Relaxed structures: Zn2SeTe

Biaxial strain was applied to Zn2SeTe in the (11-20) plane. Positive strain is tensile. The atoms and the rest of the lattice relaxed, so that the only stress is the imposed one.

Zn2SeTe (P3m1), -0.75% biaxial strain in the (11-20) plane, relaxed in PBE (VASP):
{"group": "Cm", "cell": {"a": 7.24, "b": 4.237, "c": 6.863, "beta": 90.0}, "sites": [["Se", "2a", 0.1647, 0.5, 0.3768], ["Te", "2a", 0.0023, 0, 0.8734], ["Zn", "2a", 0.1672, 0.5, 0.0162], ["Zn", "2a", 0.4991, 0.5, 0.4853]]}

Zn2SeTe (P3m1), +0.75% biaxial strain in the (11-20) plane, relaxed in PBE (VASP):
{"group": "Cm", "cell": {"a": 7.35, "b": 4.189, "c": 6.967, "beta": 90.0}, "sites": [["Se", "2a", 0.3317, 0, 0.6246], ["Te", "2a", 0.002, 0, 0.1272], ["Zn", "2a", 0.3336, 0, 0.983], ["Zn", "2a", 0.4994, 0.5, 0.5134]]}

Zn2SeTe (P3m1), +1.5% biaxial strain in the (11-20) plane, relaxed in PBE (VASP):
{"group": "Cm", "cell": {"a": 7.404, "b": 4.168, "c": 7.019, "beta": 90.0}, "sites": [["Se", "2a", 0.3305, 0, 0.6253], ["Te", "2a", 0.0036, 0, 0.1275], ["Zn", "2a", 0.3337, 0, 0.9827], ["Zn", "2a", 0.4989, 0.5, 0.5129]]}

Zn2SeTe (P3m1), +1.5% biaxial strain in the (11-20) plane, other dimensions held, relaxed in PBE (VASP):
{"group": "Cm", "cell": {"a": 7.404, "b": 4.212, "c": 7.019, "beta": 90.0}, "sites": [["Se", "2a", 0.3317, 0, 0.625], ["Te", "2a", 0.0021, 0, 0.1269], ["Zn", "2a", 0.3335, 0, 0.9832], ["Zn", "2a", 0.4994, 0.5, 0.5132]]}
